ZrV5CN5 (P3m1)

This crystal was derived from ZrNb5CN5 (P3m1; itself made from NbN by substitution) by replacing Nb by V.

Method
r2SCAN: meta-GGA DFT (VASP), gave the structure
PBEsol: plane-wave DFT (VASP), relaxed for itself
PET-MAD-S 1.6: machine-learned potential, relaxed for itself

Computing times, on virtual CPUs of a shared server
Method | k-points | One run
r2SCAN (VASP) | 12×12×2 | not given
r2SCAN (GPAW) | 12×12×2 | 5.9 min on 8 CPUs
PBEsol (VASP) | 12×12×2 | not given
TPSS (Quantum ESPRESSO) | 12×12×2 | not given
PET-MAD-S 1.6 | n/a | under 1 s on 1 CPU
One run is the wall time to compute the 12-atom cell from scratch, at fixed geometry with those k-points, plus any analysis of its bands, orbitals and charges, which differs between methods.

The density of states is a broadened average over interpolated bands, and can be 20% or more from the value at the Fermi level itself. The formation energy's elemental references include diamond-cubic C.

Structure
data_ZrV5CN5
_symmetry_space_group_name_H-M 'P3m1'
_symmetry_Int_Tables_number 156
_cell_length_a 2.848
_cell_length_b 2.848
_cell_length_c 15.671
_cell_angle_alpha 90
_cell_angle_beta 90
_cell_angle_gamma 120
loop_
_atom_site_label
_atom_site_fract_x
_atom_site_fract_y
_atom_site_fract_z
C1 0 0 0.8488
N1 0 0 0.1688
N2 0 0 0.0084
N3 0 0 0.493
N4 0 0 0.3309
N5 0 0 0.6523
Zr1 0.3333 0.6667 0.7519
V1 0.6667 0.3333 0.2498
V2 0.3333 0.6667 0.0869
V3 0.6667 0.3333 0.5758
V4 0.3333 0.6667 0.412
V5 0.6667 0.3333 0.9214

Properties
Formation energy (eV/atom): r2SCAN gives −1.120, PBEsol gives −1.126, PET-MAD-S 1.6 gives −1.129
Volume per atom (Å³): r2SCAN gives 9.17, PBEsol gives 8.98, PET-MAD-S 1.6 gives 9.14
Bulk modulus (GPa): PET-MAD-S 1.6 gives 274
Density of states within 0.4 eV of E_F (states/eV per atom): r2SCAN gives 0.41, PBEsol gives 0.46

It has no band gap in r2SCAN, and the states at the Fermi level are mainly V d. Local-orbital LDA in the program SIESTA disagrees on the formation energy, giving −1.503 eV/atom.

Stability
At 0 K, PET-MAD-S 1.6 finds no imaginary vibration in a supercell of 48 atoms.